Relaxed structures: TaWS2Se2

One point defect at a time was put into TaWS2Se2: S vacancy (next to 3 W); W-on-Ta antisite. The perfect cell has 24 atoms. Its lattice was held, and the atoms relaxed.

A neutral S vacancy (next to 3 W) in TaWS2Se2 (P3m1), 24-atom cell, relaxed in PBE+D3(BJ) (VASP):
{"group": "P3m1", "cell": {"a": 6.581, "c": 12.353}, "sites": [["S", "1b", "1/3", "2/3", 0.3817], ["S", "3d", 0.0021, 0.501, 0.8754], ["S", "3d", 0.3336, 0.1668, 0.3812], ["Se", "1a", 0, 0, 0.6174], ["Se", "1b", "1/3", "2/3", 0.1139], ["Se", "3d", 0.3332, 0.1666, 0.1147], ["Se", "3d", 0.5029, 0.0058, 0.6181], ["Ta", "1a", 0, 0, 0.2562], ["Ta", "3d", 0.0011, 0.5005, 0.2561], ["W", "1b", "1/3", "2/3", 0.7539], ["W", "3d", 0.3261, 0.163, 0.7548]]}

A neutral W-on-Ta antisite in TaWS2Se2 (P3m1), 24-atom cell, relaxed in PBE+D3(BJ) (VASP):
{"group": "P3m1", "cell": {"a": 6.581, "c": 12.353}, "sites": [["S", "1a", 0, 0, 0.8763], ["S", "1b", "1/3", "2/3", 0.3849], ["S", "3d", 0.3307, 0.1654, 0.3791], ["S", "3d", 0.5, 0.0001, 0.8763], ["Se", "1a", 0, 0, 0.6168], ["Se", "1b", "1/3", "2/3", 0.1119], ["Se", "3d", 0.3314, 0.1657, 0.1172], ["Se", "3d", 0.5, 0, 0.6169], ["Ta", "3d", 0.0081, 0.5041, 0.2565], ["W", "1a", 0, 0, 0.2554], ["W", "1b", "1/3", "2/3", 0.7542], ["W", "3d", 0.3333, 0.1666, 0.7541]]}
